Relaxed structures: KAuSe2

In KAuSe2, a fraction x of the Se atoms was replaced by S. Every composition used one cell of 8 atoms with 4 of these sites, and the atoms and the lattice relaxed.

KAuSe2 (P4/mbm), relaxed in optB88-vdW (SIESTA):
{"group": "P4/mbm", "cell": {"a": 7.661, "c": 3.755}, "sites": [["Au", "2d", 0, 0.5, 0], ["K", "2a", 0, 0, 0], ["Se", "4h", 0.162, 0.662, 0.5]]}

KAuSeS (Pmc21), relaxed in PBEsol (our DFT code):
{"group": "Pmc2_1", "cell": {"a": 3.596, "b": 7.573, "c": 7.528}, "sites": [["Au", "2a", 0, 0.2526, 0.9941], ["K", "2a", 0, 0.2272, 0.5022], ["S", "2b", 0.5, 0.1065, 0.8502], ["Se", "2b", 0.5, 0.4088, 0.1535]]}

KAuSeS (Pmc21), relaxed in optB88-vdW (SIESTA):
{"group": "Pmc2_1", "cell": {"a": 3.654, "b": 7.561, "c": 7.531}, "sites": [["Au", "2a", 0, 0.2492, 0.9934], ["K", "2a", 0, 0.2318, 0.5016], ["S", "2b", 0.5, 0.0966, 0.8425], ["Se", "2b", 0.5, 0.4149, 0.1624]]}

K2Au2SeS3 (Amm2), relaxed in PBEsol (our DFT code):
{"group": "Amm2", "cell": {"a": 3.552, "b": 10.664, "c": 10.538}, "sites": [["Au", "2a", 0, 0, 0.0023], ["Au", "2a", 0, 0, 0.5035], ["K", "4d", 0, 0.2397, 0.2489], ["S", "2b", 0.5, 0, 0.1505], ["S", "4e", 0.5, 0.146, 0.5024], ["Se", "2b", 0.5, 0, 0.841]]}

KAuS2 (P4/mbm), relaxed in optB88-vdW (SIESTA):
{"group": "P4/mbm", "cell": {"a": 7.416, "c": 3.565}, "sites": [["Au", "2d", 0, 0.5, 0], ["K", "2a", 0, 0, 0], ["S", "4h", 0.1567, 0.6567, 0.5]]}
